Relaxed structures: KBaP

In KBaP, every P atom was replaced by As or Sb. Each began in the structure of KBaP, and the atoms and the lattice relaxed within its symmetry.

KBaP (F-43m), relaxed in PBEsol (Quantum ESPRESSO):
{"group": "F-43m", "cell": {"a": 7.534}, "sites": [["Ba", "4b", 0, 0, 0.5], ["K", "4a", 0, 0, 0], ["P", "4c", 0.25, 0.25, 0.25]]}

KBaP (F-43m), relaxed in PBEsol+D3(BJ) (GPAW):
{"group": "F-43m", "cell": {"a": 7.428}, "sites": [["Ba", "4b", 0, 0, 0.5], ["K", "4a", 0, 0, 0], ["P", "4c", 0.25, 0.25, 0.25]]}

KBaAs (F-43m), relaxed in PBEsol+D3(BJ) (GPAW):
{"group": "F-43m", "cell": {"a": 7.592}, "sites": [["As", "4c", 0.25, 0.25, 0.25], ["Ba", "4b", 0, 0, 0.5], ["K", "4a", 0, 0, 0]]}

KBaAs (F-43m), relaxed in SCAN (GPAW):
{"group": "F-43m", "cell": {"a": 7.802}, "sites": [["As", "4c", 0.25, 0.25, 0.25], ["Ba", "4b", 0, 0, 0.5], ["K", "4a", 0, 0, 0]]}

KBaSb (F-43m), relaxed in PBEsol+D3(BJ) (GPAW):
{"group": "F-43m", "cell": {"a": 7.997}, "sites": [["Ba", "4b", 0, 0, 0.5], ["K", "4a", 0, 0, 0], ["Sb", "4c", 0.25, 0.25, 0.25]]}

KBaSb (F-43m), relaxed in SCAN (GPAW):
{"group": "F-43m", "cell": {"a": 8.228}, "sites": [["Ba", "4b", 0, 0, 0.5], ["K", "4a", 0, 0, 0], ["Sb", "4c", 0.25, 0.25, 0.25]]}

KBaAs (F-43m), held on the lattice of KBaP, relaxed in r2SCAN (VASP):
{"group": "F-43m", "cell": {"a": 7.636}, "sites": [["As", "4c", 0.25, 0.25, 0.25], ["Ba", "4b", 0, 0, 0.5], ["K", "4a", 0, 0, 0]]}

KBaAs (F-43m), held on the lattice of KBaP, relaxed in PBEsol (Quantum ESPRESSO):
{"group": "F-43m", "cell": {"a": 7.534}, "sites": [["As", "4c", 0.25, 0.25, 0.25], ["Ba", "4b", 0, 0, 0.5], ["K", "4a", 0, 0, 0]]}

KBaAs (F-43m), held on the lattice of KBaP, relaxed in PBEsol+D3(BJ) (GPAW):
{"group": "F-43m", "cell": {"a": 7.428}, "sites": [["As", "4c", 0.25, 0.25, 0.25], ["Ba", "4b", 0, 0, 0.5], ["K", "4a", 0, 0, 0]]}

KBaAs (F-43m), held on the lattice of KBaP, relaxed in SCAN (GPAW):
{"group": "F-43m", "cell": {"a": 7.634}, "sites": [["As", "4c", 0.25, 0.25, 0.25], ["Ba", "4b", 0, 0, 0.5], ["K", "4a", 0, 0, 0]]}

KBaAs (F-43m), held on the lattice of KBaP, relaxed in HSE06 (VASP):
{"group": "F-43m", "cell": {"a": 7.63}, "sites": [["As", "4c", 0.25, 0.25, 0.25], ["Ba", "4b", 0, 0, 0.5], ["K", "4a", 0, 0, 0]]}
